Crystal record: TiMoSSe2Te (Pm)

This crystal was modelled from Mo2SSe2Te (Pm; itself made from MoSe2 by substitution) by making a 1 + 1 superlattice of Mo and Ti (001) planes ({0001} on the underlying hexagonal axes).

We optimised the atoms and lattice with plane-wave r2SCAN+D3(BJ) in VASP, keeping the symmetry. We then ran LDA (GPAW) on the result. For comparison we relaxed it with rev-vdW-DF2 (VASP).

Computing times, on virtual CPUs of a shared Intel Xeon server
Method | k-points | One run
r2SCAN+D3(BJ) (VASP) | 10×6×3 | not given
r2SCAN+D3(BJ) (GPAW) | 10×6×3 | 5.4 min on 8 CPUs
rev-vdW-DF2 (VASP) | 10×6×3 | not given
LDA (GPAW) | 10×6×3 | 3.2 min on 6 CPUs
r2SCAN (GPAW) | 10×6×3 | 8.4 min on 8 CPUs
One run is the wall time to compute the 12-atom cell from scratch, at fixed geometry with those k-points, plus any analysis of its bands, orbitals and charges, which differs between methods.

The formation energy's elemental references include the S8 molecule. The density of states is a broadened average over interpolated bands, and can be 20% or more from the value at the Fermi level itself.

Property | r2SCAN+D3(BJ) | rev-vdW-DF2 | LDA
Formation energy (eV/atom) | −0.874 | −0.798 | n/a
Volume per atom (Å³) | 21.79 | 21.67 | n/a
Density of states within 0.4 eV of E_F (states/eV per atom) | 0.30 | 0.36 | 0.36

It has no band gap in r2SCAN+D3(BJ), and the states at the Fermi level are mainly Ti d.

The crystal is monoclinic (Pm). Its primitive cell in fractional coordinates:
a, b, c = 3.369, 5.91, 13.132 Å; α, β, γ = 89.97°, 90°, 90°
S 0 0.8366 0.8683
S 0.5 0.3357 0.8713
Se 0.5 0.6631 0.1287
Se 0.5 0.6629 0.3771
Se 0.5 0.3365 0.6329
Se 0 0.1622 0.3729
Ti 0 0.8288 0.2521
Ti 0.5 0.3382 0.2566
Mo 0.5 0.6641 0.759
Mo 0 0.1738 0.7586
Te 0 0.837 0.6166
Te 0 0.1611 0.1059